Relaxed structures: TlPbBr3

In TlPbBr3, every Br atom was replaced by Cl or I. Each began in the structure of TlPbBr3, and the atoms and the lattice relaxed within its symmetry.

TlPbCl3 (Pnma), relaxed in r2SCAN (VASP):
{"group": "Pnma", "cell": {"a": 7.894, "b": 4.487, "c": 16.739}, "sites": [["Cl", "4c", 0.0131, 0.25, 0.595], ["Cl", "4c", 0.1332, 0.75, 0.9481], ["Cl", "4c", 0.1716, 0.25, 0.2094], ["Pb", "4c", 0.2349, 0.75, 0.5444], ["Tl", "4c", 0.1278, 0.25, 0.798]]}

TlPbCl3 (Pnma), relaxed in PBEsol (GPAW):
{"group": "Pnma", "cell": {"a": 7.749, "b": 4.418, "c": 16.528}, "sites": [["Cl", "4c", 0.0118, 0.25, 0.5954], ["Cl", "4c", 0.1323, 0.75, 0.9467], ["Cl", "4c", 0.1708, 0.25, 0.2105], ["Pb", "4c", 0.2357, 0.75, 0.5444], ["Tl", "4c", 0.1276, 0.25, 0.7979]]}

TlPbI3 (Pnma), relaxed in PBEsol (GPAW):
{"group": "Pnma", "cell": {"a": 9.769, "b": 4.592, "c": 17.278}, "sites": [["I", "4c", 0.0069, 0.75, 0.3885], ["I", "4c", 0.1494, 0.75, 0.9549], ["I", "4c", 0.1579, 0.25, 0.2087], ["Pb", "4c", 0.195, 0.75, 0.5469], ["Tl", "4c", 0.129, 0.25, 0.801]]}

TlPbCl3 (Pnma), held on the lattice of TlPbBr3, relaxed in r2SCAN (VASP):
{"group": "Pnma", "cell": {"a": 8.451, "b": 4.609, "c": 17.386}, "sites": [["Cl", "4c", 0.0234, 0.25, 0.5848], ["Cl", "4c", 0.1298, 0.75, 0.948], ["Cl", "4c", 0.195, 0.25, 0.1999], ["Pb", "4c", 0.2368, 0.75, 0.5328], ["Tl", "4c", 0.0861, 0.25, 0.7745]]}

TlPbCl3 (Pnma), held on the lattice of TlPbBr3, relaxed in PBEsol (GPAW):
{"group": "Pnma", "cell": {"a": 8.188, "b": 4.551, "c": 17.191}, "sites": [["Cl", "4c", 0.0266, 0.25, 0.5844], ["Cl", "4c", 0.1238, 0.75, 0.9456], ["Cl", "4c", 0.197, 0.25, 0.2012], ["Pb", "4c", 0.2435, 0.75, 0.5331], ["Tl", "4c", 0.0803, 0.25, 0.7695]]}
